Relaxed structures: W

In pure W, one W atom in 32 was replaced by Na, Pd or Pt. All runs used one cell of 32 atoms, in which the atoms and the lattice relaxed.

Na substituting for W in W (Im-3m), 1 in 32, relaxed in r2SCAN (our DFT code):
{"group": "Fm-3m", "cell": {"a": 12.681}, "sites": [["Na", "4a", 0, 0, 0], ["W", "4b", 0, 0, 0.5], ["W", "8c", 0.25, 0.25, 0.25], ["W", "24d", 0, 0.25, 0.25], ["W", "24e", 0, 0, 0.2486], ["W", "32f", 0.1243, 0.1243, 0.3757], ["W", "32f", 0.1268, 0.1268, 0.1268]]}

Na substituting for W in W (Im-3m), 1 in 32, relaxed in PBEsol (our DFT code):
{"group": "Fm-3m", "cell": {"a": 12.623}, "sites": [["Na", "4a", 0, 0, 0], ["W", "4b", 0, 0, 0.5], ["W", "8c", 0.25, 0.25, 0.25], ["W", "24d", 0, 0.25, 0.25], ["W", "24e", 0, 0, 0.2486], ["W", "32f", 0.1243, 0.1243, 0.3757], ["W", "32f", 0.1267, 0.1267, 0.1267]]}

Na substituting for W in W (Im-3m), 1 in 32, relaxed in r2SCAN+SOC (our DFT code):
{"group": "Fm-3m", "cell": {"a": 12.686}, "sites": [["Na", "4a", 0, 0, 0], ["W", "4b", 0, 0, 0.5], ["W", "8c", 0.25, 0.25, 0.25], ["W", "24d", 0, 0.25, 0.25], ["W", "24e", 0, 0, 0.2487], ["W", "32f", 0.1243, 0.1243, 0.3757], ["W", "32f", 0.1268, 0.1268, 0.1268]]}

Na substituting for W in W (Im-3m), 1 in 32, relaxed in HSE06 (our DFT code):
{"group": "Fm-3m", "cell": {"a": 12.657}, "sites": [["Na", "4a", 0, 0, 0], ["W", "4b", 0, 0, 0.5], ["W", "8c", 0.25, 0.25, 0.25], ["W", "24d", 0, 0.25, 0.25], ["W", "24e", 0, 0, 0.2485], ["W", "32f", 0.1243, 0.1243, 0.3757], ["W", "32f", 0.1268, 0.1268, 0.1268]]}

Pd substituting for W in W (Im-3m), 1 in 32, relaxed in r2SCAN (our DFT code):
{"group": "Fm-3m", "cell": {"a": 12.669}, "sites": [["Pd", "4a", 0, 0, 0], ["W", "4b", 0, 0, 0.5], ["W", "8c", 0.25, 0.25, 0.25], ["W", "24d", 0, 0.25, 0.25], ["W", "24e", 0, 0, 0.2474], ["W", "32f", 0.1247, 0.1247, 0.3753], ["W", "32f", 0.1263, 0.1263, 0.1263]]}

Pd substituting for W in W (Im-3m), 1 in 32, relaxed in PBEsol (our DFT code):
{"group": "Fm-3m", "cell": {"a": 12.611}, "sites": [["Pd", "4a", 0, 0, 0], ["W", "4b", 0, 0, 0.5], ["W", "8c", 0.25, 0.25, 0.25], ["W", "24d", 0, 0.25, 0.25], ["W", "24e", 0, 0, 0.2474], ["W", "32f", 0.1247, 0.1247, 0.3753], ["W", "32f", 0.1264, 0.1264, 0.1264]]}

Pd substituting for W in W (Im-3m), 1 in 32, relaxed in r2SCAN+SOC (our DFT code):
{"group": "Fm-3m", "cell": {"a": 12.673}, "sites": [["Pd", "4a", 0, 0, 0], ["W", "4b", 0, 0, 0.5], ["W", "8c", 0.25, 0.25, 0.25], ["W", "24d", 0, 0.25, 0.25], ["W", "24e", 0, 0, 0.2475], ["W", "32f", 0.1247, 0.1247, 0.3753], ["W", "32f", 0.1263, 0.1263, 0.1263]]}

Pd substituting for W in W (Im-3m), 1 in 32, relaxed in HSE06 (our DFT code):
{"group": "Fm-3m", "cell": {"a": 12.648}, "sites": [["Pd", "4a", 0, 0, 0], ["W", "4b", 0, 0, 0.5], ["W", "8c", 0.25, 0.25, 0.25], ["W", "24d", 0, 0.25, 0.25], ["W", "24e", 0, 0, 0.2475], ["W", "32f", 0.1247, 0.1247, 0.3753], ["W", "32f", 0.1261, 0.1261, 0.1261]]}

Pt substituting for W in W (Im-3m), 1 in 32, relaxed in r2SCAN (our DFT code):
{"group": "Fm-3m", "cell": {"a": 12.672}, "sites": [["Pt", "4a", 0, 0, 0], ["W", "4b", 0, 0, 0.5], ["W", "8c", 0.25, 0.25, 0.25], ["W", "24d", 0, 0.25, 0.25], ["W", "24e", 0, 0, 0.2471], ["W", "32f", 0.1247, 0.1247, 0.3753], ["W", "32f", 0.1266, 0.1266, 0.1266]]}

Pt substituting for W in W (Im-3m), 1 in 32, relaxed in PBEsol (our DFT code):
{"group": "Fm-3m", "cell": {"a": 12.614}, "sites": [["Pt", "4a", 0, 0, 0], ["W", "4b", 0, 0, 0.5], ["W", "8c", 0.25, 0.25, 0.25], ["W", "24d", 0, 0.25, 0.25], ["W", "24e", 0, 0, 0.2472], ["W", "32f", 0.1247, 0.1247, 0.3753], ["W", "32f", 0.1268, 0.1268, 0.1268]]}

Pt substituting for W in W (Im-3m), 1 in 32, relaxed in LDA (VASP):
{"group": "Fm-3m", "cell": {"a": 12.536}, "sites": [["Pt", "4a", 0, 0, 0], ["W", "4b", 0, 0, 0.5], ["W", "8c", 0.25, 0.25, 0.25], ["W", "24d", 0, 0.25, 0.25], ["W", "24e", 0, 0, 0.247], ["W", "32f", 0.1247, 0.1247, 0.3753], ["W", "32f", 0.1269, 0.1269, 0.1269]]}

Pt substituting for W in W (Im-3m), 1 in 32, relaxed in r2SCAN+SOC (our DFT code):
{"group": "Fm-3m", "cell": {"a": 12.676}, "sites": [["Pt", "4a", 0, 0, 0], ["W", "4b", 0, 0, 0.5], ["W", "8c", 0.25, 0.25, 0.25], ["W", "24d", 0, 0.25, 0.25], ["W", "24e", 0, 0, 0.2473], ["W", "32f", 0.1247, 0.1247, 0.3753], ["W", "32f", 0.1266, 0.1266, 0.1266]]}

Pt substituting for W in W (Im-3m), 1 in 32, relaxed in HSE06 (our DFT code):
{"group": "Fm-3m", "cell": {"a": 12.651}, "sites": [["Pt", "4a", 0, 0, 0], ["W", "4b", 0, 0, 0.5], ["W", "8c", 0.25, 0.25, 0.25], ["W", "24d", 0, 0.25, 0.25], ["W", "24e", 0, 0, 0.247], ["W", "32f", 0.1247, 0.1247, 0.3753], ["W", "32f", 0.1264, 0.1264, 0.1264]]}
